Relaxed structures: WSnS2Te2

Sheets with different numbers of (100) layers were taken from layered WSnS2Te2, stacked as in the bulk. Indices refer to the conventional cell of the ordered crystal (Cm). Each sheet stands free in vacuum, and its atoms and in-plane lattice relaxed.

WSnS2Te2 (Cm), relaxed in r2SCAN+rVV10:
{"group": "Cm", "cell": {"a": 13.163, "b": 3.416, "c": 6.862, "beta": 102.61}, "sites": [["S", "2a", 0.1226, 0, 0.7675], ["S", "2a", 0.1239, 0.5, 0.1816], ["Sn", "2a", 0.0206, 0.5, 0.4899], ["Te", "2a", 0.356, 0.5, 0.6471], ["Te", "2a", 0.3697, 0, 0.0902], ["W", "2a", 0.0134, 0, 0.9925]]}

WSnS2Te2 (Cm), relaxed in rVV10:
{"group": "Cm", "cell": {"a": 13.124, "b": 3.491, "c": 7.176, "beta": 104.37}, "sites": [["S", "2a", 0.1237, 0, 0.7777], ["S", "2a", 0.1291, 0.5, 0.1819], ["Sn", "2a", 0.0134, 0.5, 0.4873], ["Te", "2a", 0.3504, 0.5, 0.6492], ["Te", "2a", 0.3696, 0, 0.0792], ["W", "2a", 0.0199, 0, 0.9934]]}

A sheet of WSnS2Te2 (Cm), 1 layer, relaxed in r2SCAN+rVV10:
6
Lattice="6.8538 0 0 0 3.4016 0 0 0 16.538" pbc="T T F"
Te 1.968 0 6.52
Te 5.874 1.701 6.71
W 0.099 0 8.572
Sn 3.564 1.701 8.684
S 1.965 0 9.981
S 5.954 1.701 9.968

A sheet of WSnS2Te2 (Cm), 1 layer, relaxed in rVV10:
6
Lattice="7.1185 0 0 0 3.4767 0 0 0 16.538" pbc="T T F"
Te 1.98 0 6.481
Te 6.167 1.738 6.695
W 0.122 0 8.639
Sn 3.7 1.738 8.625
S 1.998 0 10.008
S 6.207 1.738 9.987

A sheet of WSnS2Te2 (Cm), 2 layers, relaxed in r2SCAN+rVV10:
12
Lattice="6.8539 0 0 0 3.4007 0 0 0 22.879" pbc="T T F"
Te 2.005 0 6.463
Te 5.915 1.7 6.666
W 0.133 0 8.525
Sn 3.611 1.7 8.622
S 1.994 0 9.921
S 5.997 1.7 9.931
Te 3.5 1.7 12.916
Te 0.486 0 13.1
W 1.593 1.7 14.935
Sn 5.07 0 15.103
S 0.62 0 16.362
S 3.454 1.7 16.371

A sheet of WSnS2Te2 (Cm), 2 layers, relaxed in rVV10:
12
Lattice="7.1208 0 0 0 3.4748 0 0 0 22.879" pbc="T T F"
Te 2 0 6.432
Te 6.176 1.737 6.663
W 0.126 0 8.593
Sn 3.734 1.737 8.577
S 1.997 0 9.946
S 6.231 1.737 9.979
Te 3.598 1.737 12.859
Te 0.588 0 13.087
Sn 5.294 0 15.026
W 1.703 1.737 15
S 0.693 0 16.376
S 3.577 1.737 16.38

A sheet of WSnS2Te2 (Cm), 3 layers, relaxed in r2SCAN+rVV10:
18
Lattice="6.8598 0 0 0 3.4004 0 0 0 29.2201" pbc="T T F"
Te 2.034 0 6.409
Te 5.951 1.7 6.615
W 0.164 0 8.474
Sn 3.644 1.7 8.565
S 2.027 0 9.864
S 6.032 1.7 9.88
Te 3.533 1.7 12.862
Te 0.537 0 13.059
W 1.632 1.7 14.9
Sn 5.122 0 15.031
S 0.66 0 16.327
S 3.492 1.7 16.31
Te 5.012 0 19.31
Te 1.996 1.7 19.494
W 3.104 0 21.329
Sn 6.584 1.7 21.495
S 4.965 0 22.764
S 2.13 1.7 22.757

A sheet of WSnS2Te2 (Cm), 3 layers, relaxed in rVV10:
18
Lattice="7.1295 0 0 0 3.4741 0 0 0 29.2201" pbc="T T F"
Te 1.997 0 6.4
Te 6.179 1.737 6.633
Sn 3.732 1.737 8.541
W 0.122 0 8.562
S 1.996 0 9.91
S 6.234 1.737 9.947
Te 3.613 1.737 12.814
Te 0.6 0 13.057
Sn 5.33 0 14.971
W 1.703 1.737 14.962
S 3.577 1.737 16.315
S 0.708 0 16.369
Te 5.21 0 19.231
Te 2.201 1.737 19.462
W 3.316 0 21.377
Sn 6.908 1.737 21.393
S 5.192 0 22.751
S 2.303 1.737 22.75
